Monoclinic Co2CrVO6 from first principles

The starting structure is that of CrVO3 (C2), with Cr replaced by Co, and the V on one of its sites replaced by Cr.

VASP relaxed the atoms and the lattice in PBE+U, with PBE PAW potentials (O, V_pv, Cr_pv, Co), a 520 eV cutoff, Gaussian smearing of 0.05 eV, U = 3.25 eV on V d, U = 3.7 eV on Cr d, U = 3.32 eV on Co d and 5×5×3 k-points along the computed cell's own vectors. r2SCAN was run once at that geometry, with no U, from the same starting spins. Its potential for Cr has the 3p shell in the core. The spins are collinear and spin–orbit coupling is left out, so no moment has an orbital part. An atom's moment is the part within a sphere round it, so the atoms' moments needn't add up to the cell's. In a test, such moments on V to Ni lay typically 0.2 to 0.4 μB from measured ordered moments. In a test, a search of spin orders like the one below ended with antiparallel spins for three in four known antiferromagnets, and with parallel ones for seven in eight ferromagnets.

Computing times, on virtual CPUs of a shared Intel Xeon server
Method | k-points | Work | Runs | Total CPU time
PBE+U (VASP) | 5×5×3 | 1 cell of 20 atoms, relaxed | 26 | 31 h
r2SCAN (VASP) | 5×5×3 | 1 cell of 20 atoms, fixed geometry | 1 | 1.8 h
A total includes any relaxation, mostly from another method's geometry, and further runs for band edges, spin states, other properties or references, whose cells and meshes can differ.

The PBE+U formation energy is against the pure elements, each relaxed by the same method but with no U on V, Cr or Co. It includes the fitted corrections of Wang et al. (2021) that the Materials Project uses: −0.687 eV for each O, −1.700 eV for each V, −1.999 eV for each Cr and −1.638 eV for each Co. In a test on known compounds, such values lay typically 0.05 eV per atom from measured enthalpies, and over 0.18 in one case of ten. It doesn't show whether the crystal is stable against other compounds.

Property | Method and value
Net spin moment of the 20-atom cell | PBE+U gives 0.00 μB, r2SCAN gives 0.01 μB
Formation energy | PBE+U gives −1.890 eV/atom
Volume | PBE+U gives 10.24 Å³ per atom

In PBE+U the state given has antiparallel spins that cancel, and a gap at the computed k-points. Its spins started with sizes of 3 μB on V, 4 μB on Cr and 4 μB on Co. The crystal was first relaxed from a start with parallel spins, and two other patterns of signs were then tried at that geometry. The lower lay 14 meV per atom of Co, Cr or V below the first state, so it was relaxed in its turn and is the one given. The first had parallel spins, with a net moment of 18.00 μB for this cell. An order that wasn't tried may lie lower. The relaxation kept the symmetry of the atoms and their starting spins. Any distortions of under 0.02 Å were then averaged out.

The crystal is monoclinic (C2). Its 20-atom cell in extended XYZ format, in Å:
20
Lattice="4.8196 -2.5543 -0.0123 4.8196 2.5543 -0.0123 -2.6724 0 8.3272" pbc="T T T"
O 3.865 0.334 2.864
O 2.624 -2.517 6.99
O 4.82 0.391 -0.012
O 0.268 0.901 6.252
O 5.587 1.21 5.018
O 2.187 1.105 0.823
O 4.343 -2.517 1.312
O 3.101 0.334 5.439
O 3.483 -2.357 4.151
O 6.699 0.901 2.05
O 1.38 1.21 3.285
O 4.78 1.105 7.48
V 3.99 1.865 5.803
V 2.977 1.865 2.5
Cr 5.666 -0.691 7.875
Cr 1.301 -0.691 0.428
Co 5.11 -0.645 1.618
Co 1.857 -0.645 6.685
Co 2.1 -0.603 3.733
Co 4.867 -0.603 4.57

Spin moments in μB, in the same order of atoms:
PBE+U: −0.02 −0.01 0.00 0.03 0.00 0.03 0.01 0.02 0.00 −0.03 0.00 −0.03 −0.25 0.25 −2.88 2.88 2.65 −2.65 −2.65 2.65
r2SCAN: 0.01 0.03 0.00 −0.03 0.02 −0.04 −0.03 −0.01 0.00 0.03 −0.02 0.04 0.23 −0.23 2.76 −2.76 −2.60 2.60 2.60 −2.60